Relaxed structures: PbHfO3

The crystal structure of PbHfO3 was changed from Pm-3m to Pmmm or P4mm. The composition was held, and the atoms and the lattice relaxed within each structure's symmetry.

PbHfO3 (P4mm), unstable to distortion according to a learned potential, relaxed in PBE (GPAW):
{"group": "P4mm", "cell": {"a": 4.163, "c": 4.238}, "sites": [["Hf", "1b", 0.5, 0.5, 0.5523], ["O", "1b", 0.5, 0.5, 0.0264], ["O", "2c", 0, 0.5, 0.4922], ["Pb", "1a", 0, 0, 0.1271]]}
